Relaxed structures: In2GaAl2Sb5

Films of In2GaAl2Sb5 with (100) faces were cut to different thicknesses. Each has the bulk's composition, and bare surfaces. Indices refer to the conventional cell of the ordered crystal (I-4m2). The in-plane lattice was held at the bulk's, and all atoms relaxed.

In2GaAl2Sb5 (I-4m2), relaxed in HSE06 (VASP):
{"group": "I-4m2", "cell": {"a": 4.462, "c": 31.58}, "sites": [["Al", "4e", 0, 0, 0.0952], ["Ga", "2b", 0, 0, 0.5], ["In", "4e", 0, 0, 0.3035], ["Sb", "2c", 0, 0.5, 0.25], ["Sb", "4f", 0, 0.5, 0.0475], ["Sb", "4f", 0, 0.5, 0.6425]]}

The (100) surface of In2GaAl2Sb5 (I-4m2), 4.5 Å film, relaxed in HSE06 (VASP):
20
Lattice="4.4619 0 0 0 31.5784 0 0 0 15.2279" pbc="T T F"
Sb 0 26.723 5.885
Sb 0 7.818 6.139
Sb 0 20.199 6.217
Sb 0 1.286 6.371
Sb 0 13.816 6.427
In 2.231 25.599 7.143
Al 2.231 19.137 7.245
In 2.231 6.579 7.279
Ga 2.231 0.197 7.358
Al 2.231 12.855 7.565
Al 0 28.644 7.663
Ga 0 15.986 7.87
In 0 22.368 7.949
Al 0 3.348 7.983
In 0 9.81 8.085
Sb 2.231 29.605 8.801
Sb 2.231 17.075 8.857
Sb 2.231 4.41 9.011
Sb 2.231 23.607 9.089
Sb 2.231 10.934 9.343

The (100) surface of In2GaAl2Sb5 (I-4m2), 4.5 Å film, relaxed in PBEsol (VASP):
20
Lattice="4.4557 0 0 0 31.4414 0 0 0 15.2279" pbc="T T F"
Sb 0 26.759 5.773
Sb 0 7.969 6.198
Sb 0 13.605 6.224
Sb 0 20.098 6.412
Sb 0 1.041 6.467
In 2.228 25.653 7.058
In 2.228 6.68 7.271
Al 2.228 19.004 7.39
Ga 2.228 0.035 7.531
Al 2.228 12.782 7.493
Ga 0 15.756 7.697
Al 0 28.503 7.735
Al 0 3.283 7.838
In 0 22.401 7.957
In 0 9.933 8.17
Sb 2.228 4.377 8.816
Sb 2.228 16.761 8.76
Sb 2.228 23.69 9.03
Sb 2.228 29.325 9.004
Sb 2.228 11.038 9.455

The (100) surface of In2GaAl2Sb5 (I-4m2), 4.5 Å film, relaxed in r2SCAN (VASP):
20
Lattice="4.4695 0 0 0 31.6168 0 0 0 15.2279" pbc="T T F"
Sb 0 26.751 5.875
Sb 0 7.841 6.129
Sb 0 20.229 6.234
Sb 0 1.273 6.39
Sb 0 13.819 6.433
In 2.235 25.636 7.143
In 2.235 6.609 7.28
Al 2.235 19.165 7.25
Ga 2.235 0.187 7.367
Al 2.235 12.861 7.569
Al 0 28.669 7.659
Ga 0 15.995 7.861
In 0 22.417 7.948
Al 0 3.356 7.977
In 0 9.828 8.085
Sb 2.235 17.082 8.838
Sb 2.235 29.627 8.795
Sb 2.235 4.421 8.994
Sb 2.235 23.65 9.099
Sb 2.235 10.943 9.353

The (100) surface of In2GaAl2Sb5 (I-4m2), 6.7 Å film, relaxed in HSE06 (VASP):
30
Lattice="4.4619 0 0 0 31.5784 0 0 0 17.4557" pbc="T T F"
Sb 0 7.98 6.133
Sb 0 20.303 6.178
Sb 0 1.555 6.314
Sb 0 14.306 6.295
Sb 0 27.102 6.261
In 2.231 6.486 6.875
Al 2.231 19.042 6.942
In 2.231 25.575 6.925
Ga 2.231 0.257 7.005
Al 2.231 13 6.98
Al 0 2.79 8.728
Sb 2.231 4.346 8.728
In 0 9.225 8.728
Sb 2.231 10.995 8.728
Ga 0 15.496 8.728
Sb 2.231 17.061 8.728
In 0 21.637 8.728
Sb 2.231 23.397 8.728
Al 0 28.238 8.728
Sb 2.231 29.803 8.728
Ga 2.231 0.257 10.451
Al 2.231 13 10.476
Al 2.231 19.042 10.513
In 2.231 25.575 10.531
In 2.231 6.486 10.581
Sb 0 1.555 11.142
Sb 0 14.306 11.161
Sb 0 27.102 11.195
Sb 0 7.98 11.323
Sb 0 20.303 11.278

The (100) surface of In2GaAl2Sb5 (I-4m2), 6.7 Å film, relaxed in PBEsol (VASP):
30
Lattice="4.4557 0 0 0 31.4414 0 0 0 17.4557" pbc="T T F"
Sb 0 7.946 6.132
Sb 0 20.237 6.173
Sb 0 1.544 6.302
Sb 0 14.26 6.291
Sb 0 26.998 6.25
In 2.228 6.459 6.9
In 2.228 25.483 6.949
Ga 2.228 0.266 7.023
Al 2.228 12.955 7.005
Al 2.228 18.98 6.969
Al 0 2.74 8.728
Sb 2.228 4.303 8.728
In 0 9.147 8.728
Sb 2.228 10.921 8.728
Ga 0 15.405 8.728
Sb 2.228 16.97 8.728
In 0 21.527 8.728
Sb 2.228 23.291 8.728
Al 0 28.094 8.728
Sb 2.228 29.666 8.728
Ga 2.228 0.266 10.433
Al 2.228 12.955 10.451
Al 2.228 18.98 10.487
In 2.228 25.483 10.507
In 2.228 6.459 10.556
Sb 0 1.544 11.154
Sb 0 14.26 11.164
Sb 0 26.998 11.206
Sb 0 7.946 11.323
Sb 0 20.237 11.282

The (100) surface of In2GaAl2Sb5 (I-4m2), 6.7 Å film, relaxed in r2SCAN (VASP):
30
Lattice="4.4695 0 0 0 31.6168 0 0 0 17.4557" pbc="T T F"
Sb 0 7.99 6.127
Sb 0 20.322 6.17
Sb 0 1.552 6.31
Sb 0 14.326 6.293
Sb 0 27.142 6.256
In 2.235 6.493 6.873
Al 2.235 19.06 6.932
In 2.235 25.613 6.924
Ga 2.235 0.264 7.008
Al 2.235 13.016 6.972
Al 0 2.789 8.728
Sb 2.235 4.346 8.728
In 0 9.23 8.728
Sb 2.235 11.011 8.728
Ga 0 15.515 8.728
Sb 2.235 17.082 8.728
In 0 21.655 8.728
Sb 2.235 23.424 8.728
Al 0 28.279 8.728
Sb 2.235 29.847 8.728
Ga 2.235 0.264 10.448
Al 2.235 13.016 10.484
Al 2.235 19.06 10.524
In 2.235 25.613 10.531
In 2.235 6.493 10.583
Sb 0 1.552 11.146
Sb 0 14.326 11.163
Sb 0 27.142 11.199
Sb 0 7.99 11.328
Sb 0 20.322 11.285

The (100) surface of In2GaAl2Sb5 (I-4m2), 8.9 Å film, relaxed in HSE06 (VASP):
40
Lattice="4.4619 0 0 0 31.5784 0 0 0 19.6836" pbc="T T F"
Sb 0 7.968 6.068
Sb 0 20.255 6.124
Sb 0 27.13 6.191
Sb 0 1.534 6.263
Sb 0 14.324 6.343
In 2.231 6.557 6.976
Al 2.231 19.088 7.041
In 2.231 25.691 7.037
Ga 2.231 0.313 7.085
Al 2.231 13.088 7.158
In 0 9.35 8.549
In 0 21.788 8.521
Al 0 2.89 8.575
Al 0 28.363 8.568
Ga 0 15.642 8.676
Sb 2.231 4.403 8.767
Sb 2.231 23.498 8.768
Sb 2.231 29.882 8.793
Sb 2.231 11.065 8.861
Sb 2.231 17.164 8.863
Sb 0 1.374 10.821
Sb 0 26.854 10.822
Sb 0 7.709 10.915
Sb 0 14.093 10.891
Sb 0 20.192 10.917
Ga 2.231 31.432 11.007
Al 2.231 12.574 11.116
Al 2.231 18.679 11.109
In 2.231 25.14 11.135
In 2.231 5.999 11.163
Al 0 28.877 12.526
Al 0 3.299 12.643
In 0 9.901 12.646
Ga 0 16.102 12.599
In 0 22.346 12.707
Sb 2.231 30.114 13.341
Sb 2.231 17.323 13.42
Sb 2.231 11.341 13.493
Sb 2.231 4.466 13.56
Sb 2.231 23.758 13.616

The (100) surface of In2GaAl2Sb5 (I-4m2), 8.9 Å film, relaxed in PBEsol (VASP):
40
Lattice="4.4557 0 0 0 31.4414 0 0 0 19.6836" pbc="T T F"
Sb 0 7.927 6.07
Sb 0 20.186 6.11
Sb 0 27.023 6.19
Sb 0 1.514 6.266
Sb 0 14.275 6.336
In 2.228 6.537 7.012
Ga 2.228 0.32 7.118
Al 2.228 19.031 7.057
In 2.228 25.601 7.074
Al 2.228 13.049 7.182
In 0 9.291 8.55
In 0 21.685 8.517
Al 0 2.862 8.582
Al 0 28.23 8.579
Ga 0 15.572 8.668
Sb 2.228 4.373 8.783
Sb 2.228 23.389 8.774
Sb 2.228 29.749 8.813
Sb 2.228 10.999 8.859
Sb 2.228 17.08 8.856
Sb 0 1.359 10.828
Sb 0 26.72 10.824
Sb 0 7.669 10.909
Sb 0 14.028 10.87
Sb 0 20.094 10.9
Ga 2.228 31.292 11.016
Al 2.228 12.51 11.105
Al 2.228 18.583 11.102
In 2.228 25.011 11.134
In 2.228 5.964 11.166
Al 0 28.769 12.502
Al 0 3.31 12.626
In 0 9.88 12.61
Ga 0 16.041 12.566
In 0 22.257 12.671
Sb 2.228 29.996 13.348
Sb 2.228 17.235 13.418
Sb 2.228 11.302 13.493
Sb 2.228 4.465 13.574
Sb 2.228 23.648 13.613

The (100) surface of In2GaAl2Sb5 (I-4m2), 8.9 Å film, relaxed in r2SCAN (VASP):
40
Lattice="4.4695 0 0 0 31.6168 0 0 0 19.6836" pbc="T T F"
Sb 0 7.985 6.064
Sb 0 20.278 6.115
Sb 0 27.176 6.189
Sb 0 1.525 6.261
Sb 0 14.349 6.34
In 2.235 6.569 6.971
Al 2.235 19.107 7.024
In 2.235 25.729 7.03
Ga 2.235 0.307 7.075
Al 2.235 13.103 7.139
In 0 21.807 8.523
Al 0 2.887 8.578
In 0 9.359 8.556
Al 0 28.402 8.576
Ga 0 15.661 8.678
Sb 2.235 4.403 8.757
Sb 2.235 11.082 8.849
Sb 2.235 23.525 8.756
Sb 2.235 29.923 8.789
Sb 2.235 17.182 8.85
Sb 0 1.374 10.833
Sb 0 26.891 10.834
Sb 0 7.717 10.927
Sb 0 14.115 10.894
Sb 0 20.211 10.926
Ga 2.235 31.469 11.005
Al 2.235 12.594 11.108
Al 2.235 18.695 11.106
In 2.235 25.167 11.128
In 2.235 5.999 11.16
Al 0 28.912 12.544
Ga 0 16.115 12.609
Al 0 3.298 12.66
In 0 9.921 12.654
In 0 22.378 12.713
Sb 2.235 30.157 13.343
Sb 2.235 17.333 13.423
Sb 2.235 11.367 13.494
Sb 2.235 4.469 13.568
Sb 2.235 23.793 13.619
